Relaxed structures: HfSnGe2O8

In HfSnGe2O8, every Hf atom was replaced by Si, Ti or Zr. Each began in the structure of HfSnGe2O8, and the atoms and the lattice relaxed within its symmetry.

HfSnGe2O8 (Imm2), relaxed in PBEsol:
{"group": "Imm2", "cell": {"a": 6.516, "b": 6.571, "c": 6.128}, "sites": [["Ge", "2a", 0, 0, 0.9959], ["Ge", "2b", 0, 0.5, 0.2468], ["Hf", "2b", 0, 0.5, 0.7472], ["O", "4c", 0.1899, 0.5, 0.0181], ["O", "4c", 0.1954, 0.5, 0.4808], ["O", "4d", 0, 0.191, 0.7701], ["O", "4d", 0, 0.1934, 0.2344], ["Sn", "2a", 0, 0, 0.5033]]}

SiSnGe2O8 (Imm2), relaxed in r2SCAN:
{"group": "Imm2", "cell": {"a": 6.233, "b": 6.353, "c": 5.821}, "sites": [["Ge", "2a", 0, 0, 0.9999], ["Ge", "2b", 0, 0.5, 0.2523], ["O", "4c", 0.2026, 0, 0.7666], ["O", "4c", 0.2063, 0, 0.2341], ["O", "4d", 0, 0.3146, 0.9883], ["O", "4d", 0, 0.318, 0.5125], ["Si", "2b", 0, 0.5, 0.7453], ["Sn", "2a", 0, 0, 0.4994]]}

TiSnGe2O8 (Imm2), relaxed in PBEsol:
{"group": "Imm2", "cell": {"a": 6.416, "b": 6.463, "c": 5.997}, "sites": [["Ge", "2a", 0, 0, 0.0018], ["Ge", "2b", 0, 0.5, 0.2531], ["O", "4c", 0.1977, 0, 0.231], ["O", "4c", 0.1979, 0, 0.7658], ["O", "4d", 0, 0.3085, 0.007], ["O", "4d", 0, 0.3136, 0.4945], ["Sn", "2a", 0, 0, 0.498], ["Ti", "2b", 0, 0.5, 0.7507]]}

ZrSnGe2O8 (Imm2), relaxed in PBEsol:
{"group": "Imm2", "cell": {"a": 6.513, "b": 6.587, "c": 6.149}, "sites": [["Ge", "2a", 0, 0, 0.9959], ["Ge", "2b", 0, 0.5, 0.2467], ["O", "4c", 0.1898, 0.5, 0.0196], ["O", "4c", 0.1954, 0.5, 0.4789], ["O", "4d", 0, 0.1905, 0.7707], ["O", "4d", 0, 0.1928, 0.2345], ["Sn", "2a", 0, 0, 0.5036], ["Zr", "2b", 0, 0.5, 0.7466]]}

TiSnGe2O8 (Imm2), held on the lattice of HfSnGe2O8, relaxed in r2SCAN:
{"group": "Imm2", "cell": {"a": 6.504, "b": 6.56, "c": 6.11}, "sites": [["Ge", "2a", 0, 0, 0.9974], ["Ge", "2b", 0, 0.5, 0.2471], ["O", "4c", 0.1853, 0.5, 0.0074], ["O", "4c", 0.19, 0.5, 0.4917], ["O", "4d", 0, 0.1955, 0.234], ["O", "4d", 0, 0.1959, 0.7683], ["Sn", "2a", 0, 0, 0.5016], ["Ti", "2b", 0, 0.5, 0.7509]]}

TiSnGe2O8 (Imm2), held on the lattice of HfSnGe2O8, relaxed in PBEsol:
{"group": "Imm2", "cell": {"a": 6.516, "b": 6.571, "c": 6.128}, "sites": [["Ge", "2a", 0, 0, 0.9972], ["Ge", "2b", 0, 0.5, 0.2474], ["O", "4c", 0.1846, 0.5, 0.0058], ["O", "4c", 0.1893, 0.5, 0.4932], ["O", "4d", 0, 0.1956, 0.2343], ["O", "4d", 0, 0.1965, 0.7681], ["Sn", "2a", 0, 0, 0.5019], ["Ti", "2b", 0, 0.5, 0.7508]]}
